Relaxed structures: Hf2InC

A uniaxial stress strained Hf2InC along [1-100]. Positive strain is tensile. Indices refer to the conventional cell of the ordered crystal (P63/mmc). The atoms and the rest of the lattice relaxed, so that the only stress is the imposed one.

Hf2InC (P63/mmc), -1.2% uniaxial strain along [1-100], relaxed in PBE:
{"group": "Cmcm", "cell": {"a": 3.334, "b": 5.693, "c": 14.927}, "sites": [["C", "4a", 0, 0, 0], ["Hf", "8f", 0, 0.3337, 0.582], ["In", "4c", 0, 0.3307, 0.25]]}

Hf2InC (P63/mmc), +1.2% uniaxial strain along [1-100], relaxed in PBE:
{"group": "Cmcm", "cell": {"a": 3.319, "b": 5.831, "c": 14.853}, "sites": [["C", "4a", 0, 0, 0], ["Hf", "8f", 0, 0.3331, 0.0819], ["In", "4c", 0, 0.3356, 0.75]]}

Hf2InC (P63/mmc), +2.4% uniaxial strain along [1-100], relaxed in PBE:
{"group": "Cmcm", "cell": {"a": 3.313, "b": 5.9, "c": 14.817}, "sites": [["C", "4a", 0, 0, 0], ["Hf", "8f", 0, 0.333, 0.0818], ["In", "4c", 0, 0.3376, 0.75]]}

Hf2InC (P63/mmc), +2.4% uniaxial strain along [1-100], other dimensions held, relaxed in PBE:
{"group": "Cmcm", "cell": {"a": 3.327, "b": 5.9, "c": 14.89}, "sites": [["C", "4a", 0, 0, 0], ["Hf", "8f", 0, 0.3331, 0.0815], ["In", "4c", 0, 0.3369, 0.75]]}
